Crystal record: NbMo2AlC2 (P63/mmc)

This crystal was derived from TiMo2AlC2 (P63/mmc) by replacing Ti by Nb.

Structure relaxed by r2SCAN in our DFT code. Relaxed separately: PBEsol (our DFT code).

Computing times, on virtual CPUs of a shared AMD EPYC server
Method | k-points | One run
r2SCAN (our DFT code) | 13×13×2 | 60 s on 1 CPU
PBEsol (our DFT code) | 13×13×2 | 27 s on 1 CPU
LAK (VASP) | 13×13×2 | not given
r2SCAN-L (VASP) | 13×13×2 | not given
HSE06 (our DFT code) | 12×12×2 | 42 s on 6 CPUs
One run is the wall time to compute the 12-atom cell from scratch, at fixed geometry with those k-points, plus any analysis of its bands, orbitals and charges, which differs between methods.

The formation energy's elemental references include diamond-cubic C. The resistivity is only the part that phonons cause in a perfect, ordered crystal, by the Boltzmann equation with harmonic phonons and no thermal expansion. In tests, half of 74 compounds measured 1.1 to 2 times r2SCAN's value, or 1.2 to 2.1 times PBEsol's, in part from their defects. A quarter measured more, carbides often several times as much, and a few about a third less than was computed. With a mean free path under about 3 nm a real metal's resistivity begins to saturate. That is left out, and may be why PBEsol puts titanium's and vanadium's about 25% high. Vanadium's is 60% high in r2SCAN, which makes its coupling too strong. The mean over directions is the inverse of the mean conductivity, and is near a polycrystal's value.

{"space_group": "P63/mmc (No. 194)", "abc_angstrom": [3.06, 3.06, 18.727], "angles": [90, 90, 120], "sites": [["C", "4f", 0.6667, 0.3333, 0.0717], ["Al", "2b", 0, 0, 0.25], ["Nb", "2a", 0, 0, 0], ["Mo", "4f", 0.3333, 0.6667, 0.1335]]}

Property | Method and value
Formation energy (eV/atom) | r2SCAN gives −0.374, PBEsol gives −0.373
Volume per atom (Å³) | r2SCAN gives 12.66, PBEsol gives 12.45
Resistivity from phonons at 300 K (mean over directions), in μΩ cm | r2SCAN gives 45.7, PBEsol gives 36.5
Bulk modulus (GPa) | PBEsol gives 237

It has no band gap in r2SCAN, and the states at the Fermi level are mainly Mo d. It has none in HSE06 either.

At 0 K, r2SCAN finds no imaginary vibration in a supercell of 600 atoms.